Relaxed structures: In5Ga3N8

Biaxial strain was applied to In5Ga3N8 in the (001) plane. Positive strain is tensile. The atoms and the rest of the lattice relaxed, so that the only stress is the imposed one.

In5Ga3N8 (P-4), -0.5% biaxial strain in the (001) plane, relaxed in PBE (VASP):
{"group": "P-4", "cell": {"a": 4.848, "c": 9.718}, "sites": [["Ga", "1d", 0.5, 0.5, 0.5], ["Ga", "2g", 0, 0.5, 0.7425], ["In", "1a", 0, 0, 0], ["In", "1b", 0, 0, 0.5], ["In", "1c", 0.5, 0.5, 0], ["In", "2g", 0, 0.5, 0.2575], ["N", "4h", 0.2305, 0.7336, 0.8636], ["N", "4h", 0.2485, 0.284, 0.6211]]}

In5Ga3N8 (P-4), +0.5% biaxial strain in the (001) plane, relaxed in PBE (VASP):
{"group": "P-4", "cell": {"a": 4.897, "c": 9.6}, "sites": [["Ga", "1d", 0.5, 0.5, 0.5], ["Ga", "2g", 0, 0.5, 0.7424], ["In", "1a", 0, 0, 0], ["In", "1b", 0, 0, 0.5], ["In", "1c", 0.5, 0.5, 0], ["In", "2g", 0, 0.5, 0.2577], ["N", "4h", 0.2306, 0.7338, 0.8635], ["N", "4h", 0.2484, 0.2838, 0.621]]}

In5Ga3N8 (P-4), +1% biaxial strain in the (001) plane, relaxed in PBE (VASP):
{"group": "P-4", "cell": {"a": 4.921, "c": 9.54}, "sites": [["Ga", "1d", 0.5, 0.5, 0.5], ["Ga", "2g", 0, 0.5, 0.7424], ["In", "1a", 0, 0, 0], ["In", "1b", 0, 0, 0.5], ["In", "1c", 0.5, 0.5, 0], ["In", "2g", 0, 0.5, 0.2578], ["N", "4h", 0.2306, 0.7338, 0.8634], ["N", "4h", 0.2484, 0.2838, 0.621]]}

In5Ga3N8 (P-4), +1% biaxial strain in the (001) plane, other dimensions held, relaxed in PBE (VASP):
{"group": "P-4", "cell": {"a": 4.921, "c": 9.66}, "sites": [["Ga", "1d", 0.5, 0.5, 0.5], ["Ga", "2g", 0, 0.5, 0.7425], ["In", "1a", 0, 0, 0], ["In", "1b", 0, 0, 0.5], ["In", "1c", 0.5, 0.5, 0], ["In", "2g", 0, 0.5, 0.2576], ["N", "4h", 0.2306, 0.7338, 0.8636], ["N", "4h", 0.2484, 0.2837, 0.6211]]}
